Relaxed structures: PbMn2Br6

In a sheet of PbMn2Br6, one Br atom in 18 (next to 3 Mn) was replaced by Cl, Te or I. All runs used one cell of 27 atoms, in which the atoms and the in-plane lattice relaxed.

A sheet of PbMn2Br6, spin-polarized, relaxed in r2SCAN (our DFT code):
27
Lattice="2.215 -11.8028 0 9.4212 7.8773 0 0 0 16.3292" pbc="T T F"
Br 3.366 -9.55 6.516
Br 2.627 -5.616 6.516
Br 1.889 -1.682 6.516
Br 9.054 -4.41 6.644
Br 8.316 -0.476 6.644
Br 7.578 3.458 6.644
Br 6.197 -6.983 6.686
Br 5.458 -3.048 6.686
Br 4.72 0.886 6.686
Pb 1.477 -7.869 8.165
Mn 8.385 -6.572 8.173
Mn 4.728 -5.222 8.156
Pb 0.738 -3.934 8.165
Mn 7.647 -2.638 8.173
Mn 3.99 -1.288 8.156
Pb 0 0 8.165
Mn 6.908 1.296 8.173
Mn 3.251 2.647 8.156
Br 6.916 -4.811 9.643
Br 6.178 -0.877 9.643
Br 5.439 3.057 9.643
Br 4.058 -7.384 9.685
Br 3.32 -3.45 9.685
Br 2.582 0.485 9.685
Br 9.747 -2.244 9.813
Br 9.009 1.691 9.813
Br 8.27 5.625 9.813

A sheet of PbMn2Br6, spin-polarized, relaxed in PBEsol (our DFT code):
27
Lattice="2.1756 -11.5928 0 9.2836 7.7427 0 0 0 16.3292" pbc="T T F"
Br 3.332 -9.376 6.521
Br 2.606 -5.511 6.521
Br 1.881 -1.647 6.521
Br 6.103 -6.855 6.698
Br 8.903 -4.33 6.66
Br 5.378 -2.991 6.698
Br 8.178 -0.465 6.66
Br 4.653 0.873 6.698
Br 7.453 3.399 6.66
Pb 1.45 -7.729 8.165
Mn 8.253 -6.452 8.176
Mn 4.656 -5.127 8.153
Pb 0.725 -3.864 8.165
Mn 7.528 -2.588 8.176
Mn 3.931 -1.262 8.153
Pb 0 0 8.165
Mn 6.803 1.277 8.176
Mn 3.206 2.602 8.153
Br 6.806 -4.723 9.632
Br 6.081 -0.859 9.632
Br 5.356 3.005 9.632
Br 4.006 -7.249 9.669
Br 3.281 -3.385 9.669
Br 2.556 0.48 9.669
Br 9.578 -2.203 9.808
Br 8.853 1.661 9.808
Br 8.127 5.526 9.808

A sheet of PbMn2Br6, spin-polarized, relaxed in HSE06 (VASP):
27
Lattice="2.2309 -11.8877 0 9.4486 7.9264 0 0 0 16.3292" pbc="T T F"
Br 3.374 -9.622 6.531
Br 2.63 -5.66 6.531
Br 1.886 -1.697 6.531
Br 9.092 -4.447 6.649
Br 8.349 -0.484 6.649
Br 7.605 3.478 6.649
Br 6.219 -7.037 6.69
Br 5.475 -3.075 6.69
Br 4.731 0.888 6.69
Pb 1.487 -7.925 8.165
Mn 8.419 -6.624 8.168
Mn 4.748 -5.262 8.161
Pb 0.744 -3.963 8.165
Mn 7.676 -2.662 8.168
Mn 4.004 -1.3 8.161
Pb 0 0 8.165
Mn 6.932 1.301 8.168
Mn 3.26 2.663 8.161
Br 6.948 -4.849 9.639
Br 6.204 -0.887 9.639
Br 5.461 3.076 9.639
Br 4.074 -7.44 9.681
Br 3.331 -3.477 9.681
Br 2.587 0.486 9.681
Br 9.793 -2.264 9.798
Br 9.05 1.698 9.798
Br 8.306 5.661 9.798

Cl substituting for Br (next to 3 Mn) in a sheet of PbMn2Br6, 1 in 18, spin-polarized, relaxed in r2SCAN (our DFT code):
27
Lattice="2.209 -11.7712 0 9.3939 7.8558 0 0 0 16.3292" pbc="T T F"
Br 3.409 -9.545 6.496
Br 2.634 -5.599 6.473
Br 1.925 -1.639 6.496
Br 9.025 -4.399 6.638
Br 8.242 -0.468 6.63
Br 7.512 3.424 6.63
Br 6.181 -6.981 6.69
Br 5.438 -3.024 6.69
Cl 4.705 0.883 6.902
Pb 1.474 -7.853 8.106
Mn 4.709 -5.209 8.148
Pb 0.736 -3.918 8.106
Mn 8.361 -6.557 8.174
Mn 7.624 -2.629 8.174
Mn 3.988 -1.254 8.17
Pb 0.01 0.002 8.154
Mn 6.86 1.287 8.182
Mn 3.261 2.615 8.17
Br 6.891 -4.8 9.644
Br 4.019 -7.37 9.667
Br 3.283 -3.446 9.667
Br 6.166 -0.883 9.674
Br 2.557 0.48 9.718
Br 5.427 3.059 9.674
Br 9.731 -2.225 9.798
Br 9.015 1.692 9.773
Br 8.263 5.601 9.798

Cl substituting for Br (next to 3 Mn) in a sheet of PbMn2Br6, 1 in 18, spin-polarized, relaxed in PBEsol (our DFT code):
27
Lattice="2.17 -11.5631 0 9.2576 7.7225 0 0 0 16.3292" pbc="T T F"
Br 3.371 -9.371 6.503
Br 2.613 -5.495 6.481
Br 1.914 -1.607 6.503
Br 8.109 -0.458 6.646
Br 7.391 3.367 6.646
Br 6.088 -6.853 6.701
Br 8.876 -4.319 6.655
Br 5.359 -2.969 6.701
Cl 4.638 0.87 6.909
Pb 1.448 -7.714 8.108
Mn 4.638 -5.115 8.146
Pb 0.722 -3.849 8.108
Mn 8.231 -6.437 8.177
Mn 7.507 -2.58 8.177
Mn 3.93 -1.23 8.165
Pb 0.009 0.002 8.155
Mn 6.755 1.268 8.183
Mn 3.217 2.571 8.165
Br 6.782 -4.712 9.633
Br 3.97 -7.237 9.651
Br 3.246 -3.379 9.651
Br 6.071 -0.866 9.661
Br 2.532 0.475 9.701
Br 5.344 3.008 9.661
Br 9.563 -2.185 9.794
Br 8.855 1.662 9.768
Br 8.121 5.503 9.794

Cl substituting for Br (next to 3 Mn) in a sheet of PbMn2Br6, 1 in 18, spin-polarized, relaxed in HSE06 (VASP):
27
Lattice="2.2251 -11.8566 0 9.4216 7.9052 0 0 0 16.3292" pbc="T T F"
Br 3.413 -9.616 6.513
Br 2.638 -5.642 6.488
Br 1.92 -1.657 6.513
Br 9.063 -4.436 6.64
Br 8.278 -0.476 6.634
Br 7.542 3.444 6.634
Br 6.203 -7.037 6.693
Br 5.455 -3.049 6.693
Cl 4.716 0.885 6.907
Pb 1.486 -7.907 8.11
Pb 0.743 -3.949 8.11
Mn 8.396 -6.61 8.167
Mn 4.731 -5.249 8.151
Mn 7.653 -2.652 8.167
Mn 4.002 -1.267 8.176
Pb 0.009 0.002 8.153
Mn 6.882 1.292 8.178
Mn 3.27 2.631 8.176
Br 6.924 -4.838 9.637
Br 4.037 -7.424 9.664
Br 3.296 -3.474 9.664
Br 6.193 -0.893 9.669
Br 2.561 0.481 9.714
Br 5.448 3.077 9.669
Br 9.777 -2.245 9.782
Br 9.052 1.699 9.761
Br 8.298 5.637 9.782

Te substituting for Br (next to 3 Mn) in a sheet of PbMn2Br6, 1 in 18, spin-polarized, relaxed in r2SCAN (our DFT code):
27
Lattice="2.2071 -11.7607 0 9.4354 7.8582 0 0 0 16.3292" pbc="T T F"
Br 3.316 -9.503 6.534
Br 2.615 -5.597 6.541
Br 1.852 -1.702 6.534
Te 4.721 0.886 6.471
Br 6.203 -6.947 6.674
Br 9.063 -4.387 6.666
Br 5.47 -3.038 6.674
Br 8.368 -0.482 6.657
Br 7.624 3.483 6.657
Mn 4.739 -5.198 8.145
Mn 4 -1.246 8.117
Mn 6.883 1.292 8.14
Mn 3.276 2.611 8.117
Mn 8.39 -6.542 8.19
Pb 11.638 -3.904 8.205
Mn 7.654 -2.622 8.19
Pb 10.903 0.022 8.217
Pb 10.169 3.932 8.217
Br 6.182 -0.884 9.646
Br 5.441 3.065 9.646
Br 4.113 -7.378 9.663
Br 6.917 -4.789 9.651
Br 3.366 -3.394 9.663
Br 2.576 0.484 9.705
Br 8.931 1.676 9.818
Br 9.747 -2.232 9.851
Br 8.275 5.614 9.851

Te substituting for Br (next to 3 Mn) in a sheet of PbMn2Br6, 1 in 18, spin-polarized, relaxed in PBEsol (our DFT code):
27
Lattice="2.1648 -11.5356 0 9.3111 7.7183 0 0 0 16.3292" pbc="T T F"
Br 3.276 -9.312 6.545
Br 2.597 -5.484 6.541
Br 1.842 -1.669 6.545
Te 4.658 0.874 6.531
Br 6.116 -6.81 6.686
Br 8.923 -4.296 6.678
Br 5.395 -2.971 6.686
Br 8.239 -0.461 6.679
Br 7.512 3.417 6.679
Mn 4.675 -5.094 8.133
Mn 3.947 -1.216 8.11
Mn 3.237 2.564 8.11
Mn 8.269 -6.411 8.189
Pb 11.474 -3.818 8.202
Mn 7.547 -2.563 8.189
Pb 10.747 0.036 8.216
Mn 6.775 1.271 8.152
Pb 10.029 3.863 8.216
Br 4.072 -7.232 9.635
Br 6.816 -4.692 9.636
Br 3.338 -3.32 9.635
Br 6.086 -0.858 9.632
Br 5.361 3.007 9.632
Br 2.555 0.479 9.687
Br 9.584 -2.183 9.844
Br 8.765 1.645 9.812
Br 8.14 5.509 9.844

Te substituting for Br (next to 3 Mn) in a sheet of PbMn2Br6, 1 in 18, spin-polarized, relaxed in HSE06 (VASP):
27
Lattice="2.2227 -11.844 0 9.4902 7.9116 0 0 0 16.3292" pbc="T T F"
Te 4.77 0.895 6.388
Br 3.353 -9.581 6.577
Br 2.633 -5.636 6.57
Br 1.874 -1.699 6.577
Br 8.474 -0.515 6.638
Br 7.711 3.552 6.638
Br 6.235 -7.052 6.681
Br 9.116 -4.42 6.66
Br 5.477 -3.012 6.681
Mn 6.946 1.304 8.073
Pb 1.482 -7.897 8.227
Mn 8.442 -6.599 8.165
Mn 4.757 -5.238 8.158
Pb 0.741 -3.947 8.227
Pb 11.69 -3.937 8.208
Mn 7.698 -2.634 8.165
Mn 3.991 -1.262 8.188
Mn 3.262 2.624 8.188
Br 6.957 -4.825 9.617
Br 6.215 -0.874 9.614
Br 5.475 3.068 9.614
Br 4.12 -7.413 9.699
Br 3.375 -3.442 9.699
Br 2.567 0.482 9.736
Br 9.802 -2.251 9.836
Br 9.009 1.691 9.786
Br 8.318 5.652 9.836

I substituting for Br (next to 3 Mn) in a sheet of PbMn2Br6, 1 in 18, spin-polarized, relaxed in r2SCAN (our DFT code):
27
Lattice="2.2244 -11.8532 0 9.4599 7.9106 0 0 0 16.3292" pbc="T T F"
I 4.743 0.89 6.38
Br 3.302 -9.56 6.548
Br 1.836 -1.746 6.548
Br 2.613 -5.645 6.587
Br 6.219 -6.981 6.682
Br 9.097 -4.428 6.655
Br 5.489 -3.092 6.682
Br 8.427 -0.49 6.668
Br 7.676 3.512 6.668
Mn 3.997 -1.328 8.123
Mn 6.969 1.308 8.144
Mn 3.244 2.686 8.123
Mn 8.42 -6.596 8.174
Mn 4.753 -5.243 8.176
Pb 11.669 -3.945 8.182
Mn 7.68 -2.654 8.174
Pb 1.481 -7.895 8.258
Pb 0.742 -3.958 8.258
Br 6.954 -4.83 9.646
Br 6.195 -0.869 9.592
Br 2.619 0.492 9.631
Br 5.458 3.056 9.592
Br 4.121 -7.413 9.708
Br 3.377 -3.45 9.708
Br 9.769 -2.276 9.838
Br 8.279 5.663 9.838
Br 8.992 1.687 9.863

I substituting for Br (next to 3 Mn) in a sheet of PbMn2Br6, 1 in 18, spin-polarized, relaxed in PBEsol (our DFT code):
27
Lattice="2.184 -11.6379 0 9.3193 7.7728 0 0 0 16.3292" pbc="T T F"
I 4.674 0.877 6.412
Br 3.275 -9.383 6.55
Br 1.834 -1.706 6.55
Br 2.594 -5.537 6.586
Br 6.124 -6.854 6.695
Br 8.941 -4.346 6.669
Br 5.406 -3.03 6.695
Br 8.278 -0.478 6.683
Br 7.541 3.447 6.683
Mn 3.937 -1.299 8.125
Mn 3.198 2.638 8.125
Mn 8.285 -6.473 8.177
Mn 4.679 -5.146 8.172
Pb 11.49 -3.868 8.178
Mn 7.558 -2.601 8.177
Mn 6.86 1.287 8.152
Pb 1.455 -7.752 8.251
Pb 0.73 -3.886 8.251
Br 6.841 -4.74 9.634
Br 6.096 -0.851 9.586
Br 2.589 0.486 9.618
Br 5.372 3.003 9.586
Br 4.062 -7.274 9.69
Br 3.332 -3.386 9.69
Br 9.598 -2.232 9.829
Br 8.136 5.56 9.829
Br 8.84 1.659 9.855

I substituting for Br (next to 3 Mn) in a sheet of PbMn2Br6, 1 in 18, spin-polarized, relaxed in HSE06 (VASP):
27
Lattice="2.2402 -11.9369 0 9.485 7.9587 0 0 0 16.3292" pbc="T T F"
I 4.752 0.892 6.388
Br 3.315 -9.633 6.561
Br 2.616 -5.688 6.599
Br 1.837 -1.758 6.561
Br 6.24 -7.036 6.687
Br 9.134 -4.465 6.659
Br 5.505 -3.117 6.687
Br 8.452 -0.498 6.671
Br 7.697 3.529 6.671
Mn 4.011 -1.339 8.131
Mn 6.991 1.312 8.143
Mn 3.253 2.702 8.131
Mn 8.453 -6.648 8.17
Mn 4.771 -5.283 8.181
Pb 11.711 -3.981 8.182
Mn 7.707 -2.676 8.17
Pb 10.976 0.005 8.251
Pb 10.231 3.974 8.251
Br 6.984 -4.868 9.642
Br 6.22 -0.879 9.591
Br 2.624 0.492 9.629
Br 5.478 3.074 9.591
Br 4.132 -7.469 9.702
Br 3.383 -3.478 9.702
Br 9.815 -2.296 9.823
Br 9.035 1.696 9.845
Br 8.314 5.698 9.823
